Tetragonal Tm2CoIn8 from first principles

The starting structure is Materials Project mp-646456.

VASP relaxed the atoms and the lattice in PBE, with PBE PAW potentials (Co, In_d, Tm_3), a 520 eV cutoff, Gaussian smearing of 0.1 eV and 6×6×2 k-points along the computed cell's own vectors. The spins are collinear and spin–orbit coupling is left out, so no moment has an orbital part. An atom's moment is the part within a sphere round it, so the atoms' moments needn't add up to the cell's.

Computing times, on virtual CPUs of a shared Intel Xeon server
Method | k-points | Work | Runs | Total CPU time
PBE (VASP) | 6×6×2 | 1 cell of 11 atoms, relaxed | 7 | 8.5 h
A total includes any relaxation, mostly from another method's geometry, and further runs for band edges, spin states, other properties or references, whose cells and meshes can differ.

The 4f electrons of Tm are frozen in the core, as in Tm³⁺, so no computed moment includes theirs. By Hund's rules the free ion has 7 μB, from spin and orbit together, and a crystal's field can lower that. The PBE formation energy is against the pure elements, each relaxed by the same method, and has no fitted corrections. In a test on known compounds, such values lay typically 0.05 eV per atom from measured enthalpies, and over 0.18 in one case of ten. It doesn't show whether the crystal is stable against other compounds.

The crystal is tetragonal, P4/mmm (No. 123), with a = 4.584 Å, c = 12.142 Å. These and the sites are of the conventional cell, and the computed one has 11 atoms.

Element | Site | Position | Spin moment in PBE, without the 4f electrons of Tm (μB)
Co | 1c | 1/2, 1/2, 0 | 0.00
In | 4i | 0, 1/2, 0.1194 | 0.00
In | 2g | 0, 0, 0.3081 | 0.00
In | 2e | 0, 1/2, 1/2 | 0.00
Tm | 2h | 1/2, 1/2, 0.3064 | 0.00

Net spin moment of the 11-atom cell, without the 4f electrons of Tm: PBE gives 0.00 μB
Formation energy: PBE gives −0.269 eV/atom
Volume: PBE gives 23.19 Å³ per atom

In PBE the state given has no atom with a moment of 0.1 μB or more, and no gap or one of under 0.1 eV. Its spins started with sizes of 2.5 μB on Co. The crystal was first relaxed from a start with parallel spins, and two other patterns of signs were then tried at that geometry. Both ended with much the same moments as the first. An order that wasn't tried may lie lower. The relaxation kept the symmetry of the atoms and their starting spins. Any distortions of under 0.02 Å were then averaged out.